Relaxed structures: TiTaAl6

Biaxial strain was applied to TiTaAl6 in the (001) plane. Positive strain is tensile. Indices refer to the conventional cell of the ordered crystal (Cmmm). On the tetragonal axes of the simpler crystal in which Ti and Ta aren't told apart, (001) is of the type {110}. The atoms and the rest of the lattice relaxed, so that the only stress is the imposed one.

TiTaAl6 (Cmmm), -1% biaxial strain in the (001) plane, relaxed in PBEsol (VASP):
{"group": "Cmmm", "cell": {"a": 5.347, "b": 8.464, "c": 5.417}, "sites": [["Al", "2b", 0, 0.5, 0], ["Al", "2d", 0, 0, 0.5], ["Al", "8m", 0.25, 0.25, 0.2489], ["Ta", "2c", 0, 0.5, 0.5], ["Ti", "2a", 0, 0, 0]]}

TiTaAl6 (Cmmm), -2% biaxial strain in the (001) plane, relaxed in PBEsol (VASP):
{"group": "Cmmm", "cell": {"a": 5.293, "b": 8.378, "c": 5.432}, "sites": [["Al", "2b", 0, 0.5, 0], ["Al", "2d", 0, 0, 0.5], ["Al", "8m", 0.25, 0.25, 0.2487], ["Ta", "2c", 0, 0.5, 0.5], ["Ti", "2a", 0, 0, 0]]}

TiTaAl6 (Cmmm), -3% biaxial strain in the (001) plane, relaxed in PBEsol (VASP):
{"group": "Cmmm", "cell": {"a": 5.239, "b": 8.293, "c": 5.448}, "sites": [["Al", "2b", 0, 0.5, 0], ["Al", "2d", 0, 0, 0.5], ["Al", "8m", 0.25, 0.25, 0.2486], ["Ta", "2c", 0, 0.5, 0.5], ["Ti", "2a", 0, 0, 0]]}

TiTaAl6 (Cmmm), -3% biaxial strain in the (001) plane, other dimensions held, relaxed in PBEsol (VASP):
{"group": "Cmmm", "cell": {"a": 5.239, "b": 8.293, "c": 5.403}, "sites": [["Al", "2b", 0, 0.5, 0], ["Al", "2d", 0, 0, 0.5], ["Al", "8m", 0.25, 0.25, 0.2485], ["Ta", "2c", 0, 0.5, 0.5], ["Ti", "2a", 0, 0, 0]]}
